Computed properties of WSn2 (I4/mcm)

WSn2 was derived from MoSn2 (I4/mcm) by replacing Mo by W.

Method
Our DFT code relaxed the cell in r2SCAN, with our DFT code's soft PAW datasets, plane waves to 500 eV, Gaussian smearing of 0.1 eV. A copy was also relaxed with the hybrid HSE06 (our DFT code).

Computing times, on virtual CPUs of a shared AMD EPYC server
Method | k-points | One run
r2SCAN (our DFT code) | 8×8×8 | 53 s on 1 CPU
rSCAN (VASP) | 8×8×8 | not given
OFR2 (VASP) | 8×8×8 | not given
HSE06 (our DFT code) | 7×7×7 | 43 s on 6 CPUs
HSEsol+SOC (our DFT code) | 7×7×7 | 2.1 min on 16 CPUs
One run is the wall time to compute the 6-atom cell from scratch, at fixed geometry with those k-points, plus any analysis of its bands, orbitals and charges, which differs between methods.

The plasma energy is the unscreened one, from the bands' slopes on the Fermi surface, which was sampled on a fine grid of its own, and not on the k-mesh. It is not the plasmon's energy, which is shifted by transitions between bands. Among metals that have been measured, Drude fits to optical data mostly come within 10% of such values for simple and noble metals. They are up to about 40% lower for transition metals and their compounds, and lower still for strongly correlated ones. The mean over directions is a root mean square. Spin-orbit coupling can matter with W: in tests on metals with 5d elements, it lowered the plasma energy by 5% typically and 17% at most. The resistivity is only the part that phonons cause in a perfect, ordered crystal, by the Boltzmann equation with harmonic phonons and no thermal expansion. In tests, half of 74 compounds measured 1.1 to 2 times r2SCAN's value, or 1.2 to 2.1 times PBEsol's, in part from their defects. A quarter measured more, carbides often several times as much, and a few about a third less than was computed. Spin-orbit coupling is left out, and can matter with W: in tests with Ta, W, Re, Ir and Pt, leaving it out put the resistivity 4 to 36% low. The mean over directions is the inverse of the mean conductivity, and is near a polycrystal's value. HSE06 tends to make a metal's bands too wide and its moments too large, so a GGA is often nearer to measurement.

Structure
Tetragonal, I4/mcm (No. 140), with a = 6.792 Å, c = 5.411 Å
W 4a (0, 0, 1/4)
Sn 8h (0.347, 0.153, 0)

Stability
At 0 K, r2SCAN finds no imaginary vibration in a supercell of 48 atoms. In r2SCAN it is unstable against its elements.

Properties
Method | Formation energy (eV/atom) | Volume per atom (Å³) | Resistivity from phonons at 300 K (mean over directions), in μΩ cm | Drude plasma energy (mean over directions), in eV
r2SCAN | 0.267 | 20.80 | 21.0 | 3.33
HSE06 | 0.226 | 20.57 | n/a | n/a

It has no band gap in r2SCAN, and the states at the Fermi level are mainly W d. It has none in HSE06 or HSEsol+SOC either.